TiZr2TaSe8 (C2/m)

The starting structure is that of ZrSe2 (P-3m1), with 1/4 of the Zr replaced by Ti and 1/4 of the Zr replaced by Ta in one ordered arrangement.

The geometry is from PBE+D3(BJ) (VASP, 450 eV cutoff) under symmetry constraints.

Computing times, on virtual CPUs of a shared server
Method | k-points | One run
PBE+D3(BJ) (VASP) | 9×5×9 | 3.1 min on 12 CPUs
r2SCAN (VASP) | 9×5×9 | 7 min on 16 CPUs
One run is the wall time to compute the 12-atom cell from scratch, at fixed geometry with those k-points, plus any analysis of its bands, orbitals and charges, which differs between methods.

The density of states is a broadened average over interpolated bands, and can be 20% or more from the value at the Fermi level itself. The k-mesh alone can make changes of about 3% in the density of states, so its trend here is hardly resolved. A review of the runs doubts the density of states, as the average over energy may be far from the value at the Fermi level itself, and can even change the other way.

The crystal is monoclinic (C2/m). Its primitive cell in fractional coordinates:
a, b, c = 3.597, 6.232, 12.553 Å; α, β, γ = 75.66°, 98.24°, 90°
Ti 0 0 0
Se 0.9346 0.3969 0.8691
Se 0.3192 0.3477 0.6383
Se 0.4359 0.8993 0.8718
Se 0.8194 0.8479 0.6387
Se 0.6808 0.6523 0.3617
Se 0.0654 0.6031 0.1309
Se 0.1806 0.1521 0.3613
Se 0.5641 0.1007 0.1282
Zr 0.7499 0.2499 0.4998
Zr 0.2501 0.7501 0.5002
Ta 0.5 0.5 0

Property | PBE+D3(BJ)
Formation energy (eV/atom) | −1.127
Volume per atom (Å³) | 22.47
Density of states within 0.4 eV of E_F (states/eV per atom) | 0.35

It has no band gap in PBE+D3(BJ), and the states at the Fermi level are mainly Ti d, Se p and Ta d. The tight-binding model GFN1-xTB disagrees on the density of states within 0.4 eV of E_F, giving 0.73 states/eV per atom.